Orthorhombic Cs2SnGeBrCl5 from first principles

This crystal was modelled from Cs2SnGeBr6 (P4/mmm; itself made from CsSnBr3 by substitution) by replacing 83.3% of the Br by Cl in an ordered pattern.

VASP relaxed the cell in PBEsol, with PBE PAW potentials (Cl, Ge_d, Br, Sn_d, Cs_sv), a 500 eV cutoff, Gaussian smearing of 0.02 eV. That geometry also served for the hybrid HSE06 (VASP). A copy was also relaxed with the machine-learned potential PET-OMat-S.

Computing times, on virtual CPUs of a shared server
Method | k-points | One run
PBEsol (VASP) | 5×5×2 | 4.5 min on 1 CPU
HSE06 (VASP) | 3×3×1 | 3.8 min on 1 CPU
PET-OMat-S | n/a | under 1 s on 1 CPU
One run is the wall time to compute the 10-atom cell from scratch, at fixed geometry with those k-points, plus any analysis of its bands, orbitals and charges, which differs between methods.

A machine-learned potential finds that this structure, once disturbed, distorts and gains at least 21 meV per atom. The formation energy's elemental references include the Br2 molecule.

Method | Band gap (eV) | Formation energy (eV/atom) | Volume per atom (Å³) | Bulk modulus (GPa)
PBEsol | 0.23 | −1.412 | 31.64 | n/a
HSE06 | 0.70 | n/a | n/a | n/a
PET-OMat-S | n/a | −1.516 | 33.99 | 24

The PBEsol gap is so narrow that the bands may be crossed or inverted.

At 0 K, PET-OMat-S finds it unstable, with imaginary vibration at the zone centre (down to 161i cm⁻¹).

The crystal is orthorhombic (Pmmm). Its primitive cell in POSCAR format:
Cs2SnGeBrCl5
1.0
5.3769 0 0
0 5.4772 0
0 0 10.7422
Ge Cl Br Sn Cs
1 5 1 1 2
Direct
0.5 0.5 0.5
0 0.5 0
0.5 0 0
0.5 0.5 0.7417
0 0.5 0.5
0.5 0.5 0.2583
0.5 0 0.5
0.5 0.5 0
0 0 0.7466
0 0 0.2534

Sn has 6 Cl at 2.69 to 2.77 Å; Ge has 2 Br at 2.74 and 4 Cl at 2.60 to 2.69 Å.